Tetragonal BaMnSn from first principles

This crystal was derived from CaMnSn (P4/nmm) by replacing Ca by Ba.

r2SCAN: meta-GGA DFT (our DFT code), gave the structure
HSE06: hybrid DFT (our DFT code), relaxed for itself
PBEsol: plane-wave DFT (our DFT code), relaxed for itself

Computing times, on virtual CPUs of a shared AMD EPYC server
Method | k-points | One run
r2SCAN (our DFT code) | 6×6×2 | 50 s on 2 CPUs
PBEsol (our DFT code) | 6×6×2 | 78 s on 1 CPU
r2SCAN+rVV10 (VASP) | 6×6×2 | not given
M06-SX (VASP) | 3×3×1 | not given
HSE06 (our DFT code) | 6×6×2 | 63 s on 12 CPUs
PBEsol+DMFT (w2dynamics) | 8×8×4 | not given
One run is the wall time to compute the 12-atom cell from scratch, at fixed geometry with those k-points, plus any analysis of its bands, orbitals and charges, which differs between methods. DMFT's k-points and times are for primitive cells, which can have fewer atoms, and one run covers its bands and all the iterations of its loop.

The formation energy's elemental references include antiferromagnetic fcc Mn. Bulk BaMnSn was computed with one antiparallel order, which can lower its symmetry. At its relaxed geometry under PBEsol, the parallel order ends about 205 meV per magnetic atom higher, and no other order was tried.

Property | Method and value
Formation energy (eV/atom) | r2SCAN gives −0.549, HSE06 gives −0.566, PBEsol gives −0.241
Volume per atom (Å³) | r2SCAN gives 31.22, HSE06 gives 31.83, PBEsol gives 28.94
Bulk modulus (GPa) | HSE06 gives 34, PBEsol gives 34
Shear modulus (GPa) | HSE06 gives 24, PBEsol gives 21
Debye temperature from elasticity (K) | HSE06 gives 218, PBEsol gives 201

It has no band gap in r2SCAN. It has none in HSE06 either. Dynamical mean-field theory (PBEsol+DMFT in w2dynamics; U = 6 eV and J = 0.76 eV on Mn d) describes the paramagnet at 600 K. Such results depend on U and J. The paramagnet is a metal whose carriers scatter off the localised d electrons of Mn, so no mass enhancement is given. It has unscreened d moments of up to 4.7 μB.

At 0 K, r2SCAN finds no imaginary vibration at the zone centre.

The crystal is tetragonal (P4/nmm). Its 12-atom cell in extended XYZ format, in Å:
12
Lattice="4.8235 0 0 0 4.8235 0 0 0 16.1041" pbc="T T T"
Ba 2.412 0 2.603
Ba 0 2.412 5.449
Ba 2.412 0 10.655
Ba 0 2.412 13.501
Mn 0 0 0
Mn 2.412 2.412 0
Mn 0 0 8.052
Mn 2.412 2.412 8.052
Sn 2.412 0 6.483
Sn 0 2.412 1.569
Sn 2.412 0 14.535
Sn 0 2.412 9.621